Relaxed structures: HfTi3O8

Shear strain was applied to HfTi3O8 between [110] and [001]. The strain is the decrease of the right angle between them, in hundredths of a radian. Indices refer to the conventional cell of the ordered crystal (P-4m2). Only the atoms relaxed in the strained cells.

HfTi3O8 (P-4m2), +4.5% shear strain between [110] and [001], relaxed in PBE (VASP) (doubtful):
{"group": "C2", "cell": {"a": 5.458, "b": 5.457, "c": 9.929, "beta": 92.58}, "sites": [["Hf", "2a", 0, 0.5132, 0], ["O", "4c", 0.0036, 0.9911, 0.6998], ["O", "4c", 0.0115, 0.4858, 0.7821], ["O", "4c", 0.244, 0.7655, 0.9406], ["O", "4c", 0.2463, 0.2529, 0.4605], ["Ti", "2b", 0, 0.9995, 0.5], ["Ti", "4c", 0.2319, 0.2483, 0.2613]]}

HfTi3O8 (P-4m2), +6.75% shear strain between [110] and [001], relaxed in PBE (VASP) (doubtful):
{"group": "C2", "cell": {"a": 5.46, "b": 5.457, "c": 9.932, "beta": 93.87}, "sites": [["Hf", "2a", 0, 0.5193, 0], ["O", "4c", 0.0045, 0.9874, 0.6995], ["O", "4c", 0.0165, 0.4801, 0.7832], ["O", "4c", 0.2413, 0.7726, 0.94], ["O", "4c", 0.2452, 0.255, 0.46], ["Ti", "2b", 0, 0.0038, 0.5], ["Ti", "4c", 0.2294, 0.2433, 0.2609]]}
